Computed properties of Hf2Zr2CuZnGa2 (R-3m)

This crystal was modelled from Sc4CuZnGa2 (R-3m) by replacing Sc by Zr, then making a 2 + 2 superlattice of Zr and Hf (0001) planes ({111} on the underlying cubic axes).

We optimised the atoms and lattice with plane-wave r2SCAN in VASP, keeping the symmetry. We then ran MS-PBEl (VASP) on the result. For comparison we relaxed it with PBEsol (Quantum ESPRESSO) and the machine-learned potential SevenNet-0.

Computing times, on virtual CPUs of a shared Intel Xeon server
Method | k-points | One run
r2SCAN (VASP) | 9×9×9 | not given
r2SCAN (GPAW) | 9×9×9 | 13 min on 8 CPUs
PBEsol (Quantum ESPRESSO) | 9×9×9 | not given
SCAN (VASP) | 9×9×9 | not given
MS-PBEl (VASP) | 9×9×9 | not given
SevenNet-0 | n/a | under 1 s on 1 CPU
One run is the wall time to compute the 8-atom cell from scratch, at fixed geometry with those k-points, plus any analysis of its bands, orbitals and charges, which differs between methods.

MS-PBEl is a meta-GGA “made simple”, meant for molecules on metals. The density of states is a broadened average over interpolated bands, and can be 20% or more from the value at the Fermi level itself.

The crystal is trigonal (R-3m). Its primitive cell in extended XYZ format, in Å:
8
Lattice="4.6626 0 0 -2.3313 4.0379 0 2.3313 -1.346 7.6082" pbc="T T T"
Hf 4.663 0 2.839
Hf 0 2.692 4.769
Zr 2.331 1.346 0.943
Zr 2.331 1.346 6.665
Cu 0 0 0
Zn 2.331 1.346 3.804
Ga 4.663 0 5.703
Ga 0 2.692 1.906

Property | Method and value
Formation energy (eV/atom) | r2SCAN gives −0.345, PBEsol gives −0.337, SevenNet-0 gives −0.367
Volume per atom (Å³) | r2SCAN gives 17.91, PBEsol gives 17.50, SevenNet-0 gives 18.15
Density of states within 0.4 eV of E_F (states/eV per atom) | r2SCAN gives 0.59, PBEsol gives 0.66, MS-PBEl gives 0.64

It has no band gap in r2SCAN, and the states at the Fermi level are mainly Zr d and Hf d.

At 0 K, SevenNet-0 finds almost no stiffness against one strain.